Relaxed structures from a DFT study of interstitial Na in SrTiO3 (Pm-3m)

They can include metastable forms and reference structures, such as a clean host or a free molecule. Learned potentials proposed many of the starting structures, and made any amorphous part.

A periodic cell (NaO36Sr12Ti12, charge +1), relaxed in r2SCAN:
61
Lattice="3.9067 7.8133 3.9067 3.9067 3.9067 -7.8133 -3.9067 7.8133 -3.9067" pbc="T T T"
O 1.942 7.81 -9.716
Ti 1.949 9.732 -9.743
O 1.973 11.716 -9.655
Ti 1.95 13.691 -9.738
O 1.953 15.628 -9.713
Sr 3.883 7.772 -7.819
O 1.862 9.743 -7.821
O -1.896 9.781 -7.818
Sr -0.009 11.725 -7.848
O 1.963 13.703 -7.814
Sr 3.895 15.658 -7.813
O 3.894 9.743 -5.977
O 3.879 17.607 -5.955
O 3.898 5.822 -5.883
O -0.017 5.881 -5.862
Ti 1.931 5.858 -5.861
O 1.971 7.804 -5.875
Ti 5.811 9.736 -5.897
Ti -1.968 9.798 -5.89
Ti 1.949 9.784 -5.9
O 1.968 11.713 -5.879
O 5.79 11.722 -5.908
O 0 13.645 -5.893
Ti 1.937 13.668 -5.862
Ti 5.808 13.695 -5.894
O 1.917 15.633 -5.854
O 0.007 9.749 -5.79
O 3.875 13.707 -5.843
Sr -0.004 3.939 -3.912
O 1.961 5.89 -3.909
Na -2.026 7.813 -3.906
Sr 0.425 7.835 -3.891
Sr 3.956 7.814 -3.9
O 2.051 9.733 -3.912
O 5.717 9.79 -3.908
O -1.982 9.889 -3.916
Sr -0.009 11.686 -3.917
Sr 3.813 11.714 -3.921
Sr 7.295 11.691 -3.932
O 1.903 13.642 -3.915
O 5.814 13.651 -3.913
Sr 3.884 15.612 -3.882
O 1.945 15.624 -2.067
O 1.939 3.902 -2.019
O 0.005 9.743 -2.018
O 1.926 11.717 -2.014
Ti 1.932 13.653 -1.983
Ti 1.97 5.837 -1.932
O 0.005 5.857 -1.915
O 1.979 7.807 -1.917
Ti 5.83 9.737 -1.922
Ti 1.967 9.791 -1.928
O 5.809 11.726 -1.936
O -0.029 13.71 -1.873
O 3.888 9.778 -1.85
O 2.015 5.795 -0.005
Sr -0.014 7.82 -0.025
Sr 3.896 7.804 0.025
O 1.882 9.824 0.001
O 1.993 13.551 0.001
O 3.88 9.746 1.93

A periodic cell (NaO36Sr12Ti12, charge +1), relaxed in r2SCAN:
61
Lattice="3.9067 7.8133 3.9067 3.9067 3.9067 -7.8133 -3.9067 7.8133 -3.9067" pbc="T T T"
Sr 0.006 11.707 -11.71
Ti 1.948 13.656 -9.769
Ti 1.963 9.785 -9.726
O -0.01 9.909 -9.69
Sr 0.004 7.811 -7.802
Sr 3.884 7.813 -7.767
O 1.99 9.821 -7.806
Sr 3.903 11.741 -7.812
Sr -0.02 11.764 -7.788
O 1.92 13.572 -7.813
Na 1.781 15.655 -7.778
O 5.738 7.81 -5.95
Ti 1.908 5.825 -5.883
O 3.864 5.763 -5.874
O -0.039 5.965 -5.87
O 1.964 7.808 -5.924
O -0.042 9.677 -5.947
Ti 1.909 9.801 -5.878
O 3.907 13.531 -5.902
Ti -1.967 9.767 -5.842
O 3.877 9.851 -5.78
O 1.801 11.715 -5.827
Ti 1.967 13.653 -5.816
Ti 5.878 13.651 -5.826
O 5.741 15.626 -5.813
O 2.137 15.622 -5.75
Sr 0.033 3.928 -3.865
O 1.873 5.847 -3.913
Sr -0.098 7.796 -3.92
Sr 3.325 7.787 -3.918
O -1.908 9.737 -3.912
O 1.812 9.748 -3.915
O 5.955 9.896 -3.913
Sr -0.021 11.706 -3.864
Sr 3.891 11.68 -3.891
O 1.945 13.637 -3.911
O 5.802 13.601 -3.908
O 3.889 9.568 -2.091
O 3.876 6.021 -1.974
O -1.848 7.814 -1.992
O 1.767 7.814 -1.958
O -0.005 13.535 -1.984
Ti 1.95 13.69 -1.971
O 1.82 15.621 -1.969
O -0.013 2.07 -1.871
O 2.047 3.912 -1.936
O -0.029 5.735 -1.945
Ti 1.925 5.832 -1.903
Ti 1.946 9.77 -1.938
Ti 5.876 9.8 -1.895
O -0.016 9.906 -1.867
O 2.077 11.703 -1.944
O 5.684 11.715 -1.918
O 1.906 5.876 -0.005
Sr 3.912 7.819 -0.026
O 2.032 9.794 0
O 5.736 9.794 0.003
Sr 0.37 11.72 0.004
O 1.932 13.665 0.003
Ti 1.955 5.899 1.948
O 2.07 7.814 1.888

A periodic cell (NaO78Sr26Ti26, charge +1), relaxed in r2SCAN:
131
Lattice="11.72 3.9067 0 0 11.72 -3.9067 3.9067 0 11.72" pbc="T T T"
Ti 9.774 9.76 -1.95
O 9.768 11.721 -1.951
O 11.706 13.711 -2.014
O 1.94 7.807 -1.894
O 5.85 7.815 -1.949
Ti 1.958 9.734 -1.918
Ti 5.884 9.744 -1.923
O 7.822 9.747 -1.944
O 3.914 9.774 -1.94
O 11.718 9.765 -1.944
O 5.895 11.714 -1.945
Ti 9.747 13.649 -1.918
O 7.81 13.664 -1.871
O 1.971 11.72 -1.837
O 1.945 2.071 -0.002
Sr 3.892 3.893 0.004
Sr 7.725 3.914 0.002
Sr 11.19 3.906 0.003
O 1.954 5.817 0.006
O 5.857 5.857 -0.003
O 9.705 5.867 0
Sr 3.905 7.802 0.011
Sr 7.813 7.806 0.011
Sr 11.715 7.793 0.006
O 1.913 9.735 0.01
O 5.882 9.767 0.007
O 9.76 9.772 0.004
Sr 3.903 11.721 -0.011
Sr 7.808 11.71 0.014
Sr 11.718 11.707 0.017
O 9.814 13.663 0.005
O 3.917 1.942 1.914
O 5.869 3.902 1.949
O 11.707 5.833 1.941
O 5.84 7.81 1.943
O 3.901 9.772 1.918
Ti 9.76 9.771 1.947
O 11.717 9.769 1.949
Ti 1.952 1.988 1.987
Ti 5.876 1.976 1.988
O 1.945 3.908 2.007
O 9.702 3.912 1.97
Ti 1.948 5.863 1.957
O 3.903 5.853 1.955
Ti 5.848 5.872 1.959
O 7.798 5.889 1.973
Ti 9.735 5.887 1.987
O 1.953 7.805 1.951
O 9.769 7.815 1.954
Ti 1.95 9.768 1.953
Ti 5.85 9.767 1.955
O 7.807 9.759 1.973
O 5.863 11.72 1.97
O 9.763 11.718 1.961
Ti 9.765 13.675 1.955
O 11.719 13.672 2
O 1.966 1.989 3.914
O 5.818 1.959 3.914
Sr 3.907 3.92 3.918
Sr 7.811 3.921 3.917
Sr 11.72 3.908 3.89
O 5.849 5.847 3.901
O 9.759 5.877 3.911
Sr 3.9 7.8 3.896
Sr 7.803 7.813 3.907
Sr 11.724 7.818 3.911
O 5.827 9.733 3.902
O 9.782 9.756 3.903
O 13.675 9.78 3.914
Sr 3.907 11.721 3.924
Sr 7.809 11.72 3.92
Sr 11.715 11.707 3.898
O 9.722 13.685 3.901
O 13.721 13.669 3.904
O 5.877 11.722 5.745
O 7.811 1.956 5.821
O 13.667 3.908 5.849
O 5.848 7.813 5.808
Ti 5.858 9.733 5.829
Ti 9.787 9.744 5.831
O 9.803 11.718 5.848
Ti 13.647 13.65 5.827
Ti 9.775 13.697 5.827
O 11.715 13.668 5.78
O 3.906 1.952 5.886
Ti 5.858 1.955 5.862
O 5.859 3.916 5.865
O 9.763 3.91 5.851
O 3.905 5.861 5.861
Ti 5.859 5.859 5.858
O 7.811 5.867 5.86
Ti 9.768 5.858 5.869
O 11.721 5.865 5.853
Ti 13.677 5.86 5.86
O 9.772 7.813 5.864
O 13.681 7.819 5.873
O 3.894 9.805 5.923
O 7.824 9.772 5.852
O 11.73 9.754 5.851
Ti 13.68 9.757 5.858
O 13.675 11.729 5.866
O 5.881 1.988 7.806
Sr 3.903 3.92 7.803
Sr 7.809 3.92 7.799
Sr 11.719 3.917 7.802
O 5.855 5.904 7.81
O 9.76 5.853 7.81
O 13.66 5.864 7.81
Sr 3.916 7.834 7.812
Sr 7.814 7.831 7.809
Sr 11.712 7.824 7.805
O 5.901 9.648 7.818
O 9.801 9.766 7.815
O 13.674 9.774 7.819
Na 5.811 11.718 7.814
Sr 8.282 11.726 7.812
Sr 11.787 11.714 7.813
O 9.847 13.665 7.814
O 13.571 13.682 7.815
Ti 5.853 1.988 9.734
O 5.857 3.914 9.711
O 11.706 5.89 9.749
Ti 13.638 5.887 9.736
O 3.896 1.926 9.78
O 7.824 1.942 9.807
O 9.772 3.91 9.769
O 13.611 3.915 9.757
Ti 5.856 5.861 9.768
O 7.809 5.863 9.761
Ti 9.754 5.869 9.764
O 13.685 7.814 9.762

A periodic cell (NaO78Sr26Ti26, charge +1), relaxed in r2SCAN:
131
Lattice="11.72 3.9067 0 0 11.72 -3.9067 3.9067 0 11.72" pbc="T T T"
O 5.836 13.627 -3.895
Sr 11.719 15.622 -3.887
O 3.893 9.654 -2.026
O 7.807 13.599 -1.971
O 1.816 7.815 -1.943
O 11.711 9.678 -1.909
Ti 1.929 9.797 -1.907
Ti 5.872 9.808 -1.904
O 7.819 9.841 -1.917
Ti 9.786 9.788 -1.91
O 2.021 11.718 -1.946
O 5.776 11.72 -1.894
O 9.847 11.72 -1.947
Ti 9.76 13.685 -1.934
O 11.705 13.769 -1.886
O 5.969 7.812 -1.826
O 1.969 1.952 0.011
Sr 3.905 3.893 0.029
Sr 7.814 3.896 0.022
O 5.846 5.826 0.016
O 1.959 5.856 0.011
O 9.76 5.86 0.014
Sr 3.915 7.818 -0.01
Sr 7.819 7.815 0.01
Sr 11.711 7.805 0.026
O 1.995 9.773 0.008
O 5.806 9.8 0.017
O 9.775 9.775 0.018
Sr 3.911 11.729 0.018
Sr 7.819 11.733 0.021
Sr 11.72 11.729 0.018
O 9.722 13.661 0.005
O 7.808 9.725 1.928
O 11.719 13.639 1.92
Ti 1.953 1.962 1.955
O 3.903 2.017 1.982
Ti 5.857 1.961 1.965
O 1.898 3.906 1.961
O 5.911 3.898 1.956
O 9.686 3.903 1.952
O 3.904 5.813 1.965
O 11.716 5.797 1.954
Ti 1.951 5.863 1.968
Ti 5.857 5.863 1.964
O 7.807 5.913 1.962
Ti 9.759 5.86 1.967
O 1.991 7.815 1.954
O 5.809 7.814 1.953
O 9.813 7.813 1.976
Ti 1.956 9.763 1.976
O 3.905 9.812 2.008
Ti 5.861 9.767 1.967
Ti 9.764 9.769 1.966
O 11.716 9.813 1.972
O 5.908 11.725 1.972
O 9.723 11.729 1.971
Ti 9.768 13.673 1.963
O 1.943 1.948 3.912
O 5.886 1.964 3.92
Sr 3.899 3.899 3.909
Sr 7.808 3.898 3.912
Sr 11.713 3.912 3.922
O 5.862 5.848 3.908
O 9.763 5.829 3.908
Sr 3.907 7.822 3.909
Sr 7.812 7.818 3.935
Sr 11.711 7.812 3.93
O 5.895 9.776 3.912
O 9.728 9.794 3.908
O 13.672 9.775 3.906
Sr 3.9 11.736 3.909
Sr 7.812 11.735 3.907
Sr 11.715 11.736 3.902
O 9.79 13.721 3.911
O 13.622 13.671 3.91
O 3.914 1.899 5.837
O 9.796 3.907 5.818
Ti 5.83 5.832 5.838
Ti 9.768 5.831 5.844
Ti 13.693 5.839 5.841
O 3.892 5.898 5.829
O 5.829 7.817 5.842
O 9.748 7.813 5.768
O 3.886 9.739 5.804
O 11.728 9.718 5.849
Ti 5.821 9.798 5.842
Ti 9.765 9.804 5.842
Ti 13.679 9.79 5.838
O 9.814 11.728 5.806
Ti 5.869 1.944 5.867
O 7.811 2 5.897
O 5.811 3.91 5.864
O 13.639 3.906 5.869
O 7.796 5.857 5.899
O 11.729 5.903 5.883
O 13.735 7.812 5.865
O 7.798 9.779 5.932
O 5.806 11.722 5.858
O 13.624 11.725 5.869
Ti 9.762 13.679 5.871
O 11.712 13.74 5.893
Ti 13.662 13.687 5.868
O 5.833 1.967 7.825
Sr 3.962 3.908 7.825
Sr 7.821 3.93 7.825
Sr 11.72 3.925 7.817
O 9.791 5.748 7.824
O 5.78 5.853 7.818
O 13.718 5.865 7.824
Sr 3.813 7.814 7.814
Sr 7.244 7.817 7.828
Na 9.649 7.819 7.841
Sr 12.146 7.81 7.808
O 5.75 9.771 7.817
O 13.694 9.767 7.823
O 9.827 9.887 7.819
Sr 7.816 11.698 7.832
Sr 11.716 11.714 7.823
O 13.703 13.669 7.819
O 7.798 5.973 9.731
O 7.81 1.885 9.757
O 3.913 2.01 9.806
Ti 5.87 1.952 9.777
O 5.933 3.909 9.78
O 9.677 3.901 9.83
O 13.731 3.91 9.778
Ti 5.841 5.837 9.814
Ti 9.781 5.833 9.817
O 11.727 5.788 9.772
Ti 13.697 5.842 9.804
O 13.624 7.811 9.79

A periodic cell (NaO36Sr12Ti12, charge +1), relaxed in HSE06:
61
Lattice="3.9067 7.8133 3.9067 3.9067 3.9067 -7.8133 -3.9067 7.8133 -3.9067" pbc="T T T"
O 1.938 7.81 -9.719
Ti 1.948 9.73 -9.742
O 1.972 11.717 -9.659
Ti 1.95 13.694 -9.735
O 1.95 15.628 -9.717
Sr -0.006 11.726 -7.857
Sr 3.888 7.762 -7.818
O 1.871 9.736 -7.821
O -1.903 9.787 -7.816
O 1.964 13.707 -7.814
Sr 3.894 15.668 -7.812
O 3.895 9.745 -5.973
O 3.899 5.825 -5.878
Ti 1.933 5.858 -5.862
O 1.971 7.803 -5.872
Ti 5.809 9.733 -5.899
Ti -1.969 9.802 -5.891
Ti 1.95 9.786 -5.904
O 1.968 11.711 -5.883
O 5.788 11.722 -5.9
O 0.001 13.645 -5.891
Ti 1.937 13.668 -5.863
Ti 5.807 13.698 -5.896
O 3.875 17.603 -5.945
O 0.01 9.752 -5.799
O 3.875 13.704 -5.844
O 1.915 15.634 -5.846
Sr -0.008 3.945 -3.911
O 1.958 5.887 -3.908
Na -2.019 7.812 -3.908
Sr 0.464 7.838 -3.892
Sr 3.957 7.816 -3.899
O 2.047 9.738 -3.913
O 5.721 9.789 -3.907
O -1.98 9.884 -3.916
Sr -0.014 11.677 -3.917
Sr 3.811 11.712 -3.921
Sr 7.259 11.689 -3.931
O 1.906 13.637 -3.916
O 5.816 13.65 -3.913
Sr 3.883 15.612 -3.877
O 1.945 15.625 -2.066
O 1.944 3.903 -2.015
O 0.006 9.747 -2.011
O 1.93 11.716 -2.01
Ti 1.932 13.651 -1.987
O 3.892 13.692 -1.959
Ti 1.972 5.835 -1.929
O 0.006 5.855 -1.915
O 1.98 7.806 -1.922
Ti 5.828 9.734 -1.917
Ti 1.968 9.793 -1.927
O 3.887 9.777 -1.853
O 5.806 11.727 -1.943
O -0.029 13.705 -1.881
O 2.011 5.8 -0.005
Sr -0.015 7.818 -0.033
Sr 3.894 7.804 0.033
O 1.881 9.82 0.001
O 1.991 13.556 0.001
O 3.88 9.75 1.927

A periodic cell (NaO36Sr12Ti12, net moment 1 μB), relaxed in HSE06:
61
Lattice="3.9067 7.8133 3.9067 3.9067 3.9067 -7.8133 -3.9067 7.8133 -3.9067" pbc="T T T"
O 1.936 7.809 -9.727
Ti 1.95 9.73 -9.74
O 1.967 11.718 -9.661
Ti 1.952 13.696 -9.737
Sr 3.886 7.77 -7.82
O 1.855 9.741 -7.816
O -1.889 9.783 -7.821
Sr -0.007 11.727 -7.85
O 1.966 13.703 -7.811
Sr 3.898 15.66 -7.812
O 3.893 9.744 -5.982
O 3.872 17.604 -5.957
O 3.896 5.827 -5.876
Ti 1.933 5.859 -5.861
O 1.965 7.802 -5.874
Ti 5.81 9.737 -5.901
Ti -1.969 9.8 -5.893
Ti 1.952 9.785 -5.905
O 1.97 11.71 -5.876
O 5.79 11.722 -5.905
O 0.001 13.646 -5.897
Ti 1.936 13.67 -5.865
Ti 5.807 13.7 -5.896
O 1.915 15.636 -5.851
O 5.852 7.817 -5.816
O 0.013 9.751 -5.786
O 3.874 13.703 -5.838
Sr -0.006 3.941 -3.909
O 1.952 5.886 -3.912
Na -2.02 7.811 -3.909
Sr 0.463 7.839 -3.887
Sr 3.962 7.815 -3.899
O 2.055 9.737 -3.914
O 5.715 9.79 -3.906
O -1.989 9.883 -3.916
Sr -0.019 11.682 -3.917
Sr 3.808 11.714 -3.922
Sr 7.262 11.688 -3.937
O 1.902 13.641 -3.918
O 5.823 13.652 -3.909
Sr 3.885 15.61 -3.881
O 1.947 15.624 -2.066
O 1.945 3.904 -2.007
O 0.006 9.746 -2.021
O 1.934 11.714 -2.006
Ti 1.932 13.649 -1.985
O 3.894 13.689 -1.962
Ti 1.972 5.832 -1.928
O 0.006 5.859 -1.909
O 1.978 7.806 -1.918
Ti 5.827 9.737 -1.917
Ti 1.968 9.789 -1.923
O 5.813 11.728 -1.941
O -0.028 13.706 -1.871
O 3.888 9.778 -1.845
O 2.021 5.803 -0.005
Sr -0.016 7.821 -0.028
Sr 3.893 7.802 0.027
O 1.875 9.818 0.001
O 1.997 13.556 0.001
O 3.88 9.746 1.924

A periodic cell (NaO36Sr12Ti12, charge +1), relaxed in DD-RSH-CAM:
61
Lattice="3.9067 7.8133 3.9067 3.9067 3.9067 -7.8133 -3.9067 7.8133 -3.9067" pbc="T T T"
O 1.936 7.811 -9.722
Ti 1.948 9.729 -9.741
O 1.969 11.717 -9.668
Ti 1.949 13.695 -9.734
O 1.946 15.628 -9.722
Sr -0.005 11.727 -7.86
Sr 3.889 7.758 -7.819
O 1.879 9.737 -7.822
O -1.91 9.787 -7.816
O 1.961 13.706 -7.814
Sr 3.895 15.672 -7.811
O 3.895 9.745 -5.966
O 3.898 5.831 -5.873
Ti 1.933 5.858 -5.861
O 1.966 7.803 -5.869
Ti 5.809 9.732 -5.902
Ti -1.968 9.802 -5.892
Ti 1.952 9.786 -5.906
O 1.969 11.711 -5.883
O 5.793 11.722 -5.895
O 0 13.647 -5.888
Ti 1.937 13.668 -5.864
Ti 5.807 13.699 -5.896
O 3.874 17.597 -5.934
O 0.011 9.756 -5.808
O 3.876 13.702 -5.846
O 1.914 15.634 -5.846
Sr -0.01 3.95 -3.912
O 1.953 5.888 -3.909
Na -2.018 7.812 -3.908
Sr 0.464 7.84 -3.891
Sr 3.959 7.818 -3.898
O 2.038 9.739 -3.913
O 5.731 9.789 -3.908
O -1.978 9.873 -3.916
Sr -0.015 11.674 -3.918
Sr 3.81 11.711 -3.923
Sr 7.261 11.687 -3.932
O 1.91 13.638 -3.915
O 5.822 13.649 -3.913
Sr 3.881 15.611 -3.874
O 1.945 15.624 -2.057
O 1.946 3.903 -2.011
O 0.006 9.752 -2.004
O 1.934 11.717 -2.006
Ti 1.933 13.65 -1.988
O 3.893 13.687 -1.962
Ti 1.972 5.834 -1.929
O 0.005 5.852 -1.915
O 1.976 7.807 -1.927
Ti 5.826 9.734 -1.915
Ti 1.968 9.793 -1.924
O 3.886 9.777 -1.86
O 5.811 11.727 -1.947
O -0.029 13.698 -1.891
O 2.006 5.803 -0.006
Sr -0.017 7.818 -0.036
Sr 3.895 7.803 0.036
O 1.885 9.818 0.002
O 1.986 13.566 0.001
O 3.881 9.755 1.926

A periodic cell (NaO36Sr12Ti12, net moment 1 μB), relaxed in DD-RSH-CAM:
61
Lattice="3.9067 7.8133 3.9067 3.9067 3.9067 -7.8133 -3.9067 7.8133 -3.9067" pbc="T T T"
O 1.932 7.809 -9.732
Ti 1.949 9.729 -9.74
O 1.965 11.719 -9.671
Ti 1.95 13.697 -9.736
Sr -0.003 11.729 -7.86
Sr 3.889 7.755 -7.817
O 1.873 9.739 -7.814
O -1.904 9.787 -7.822
O 1.965 13.705 -7.809
Sr 3.897 15.675 -7.808
O 3.892 9.744 -5.971
O 3.893 5.838 -5.861
Ti 1.934 5.859 -5.862
O 1.956 7.801 -5.871
Ti 5.81 9.734 -5.904
Ti -1.971 9.801 -5.892
Ti 1.95 9.786 -5.907
O 1.971 11.709 -5.882
O 5.796 11.72 -5.899
O 0.001 13.646 -5.893
Ti 1.936 13.669 -5.865
Ti 5.808 13.7 -5.897
O 3.871 17.593 -5.934
O 5.846 7.816 -5.824
O 0.012 9.761 -5.807
O 3.875 13.701 -5.842
O 1.91 15.636 -5.846
Sr -0.011 3.951 -3.912
O 1.941 5.881 -3.915
Na -2.016 7.812 -3.909
Sr 0.468 7.847 -3.885
Sr 3.957 7.818 -3.897
O 2.042 9.743 -3.915
O 5.729 9.785 -3.905
O -1.984 9.869 -3.916
Sr -0.017 11.672 -3.92
Sr 3.812 11.71 -3.924
Sr 7.263 11.683 -3.936
O 1.909 13.639 -3.919
O 5.832 13.654 -3.906
Sr 3.881 15.61 -3.875
O 1.945 15.624 -2.055
O 1.949 3.905 -2.001
O 0.004 9.759 -2.003
O 1.942 11.715 -1.997
Ti 1.933 13.646 -1.987
O 3.896 13.683 -1.971
O 0.004 5.85 -1.907
Ti 1.972 5.832 -1.927
O 1.974 7.808 -1.924
Ti 5.828 9.736 -1.914
Ti 1.968 9.79 -1.92
O 3.89 9.777 -1.855
O 5.817 11.728 -1.945
O -0.026 13.691 -1.892
O 2.01 5.806 -0.006
Sr -0.014 7.821 -0.035
Sr 3.891 7.799 0.033
O 1.88 9.814 0
O 1.99 13.57 -0.001
O 3.882 9.758 1.916
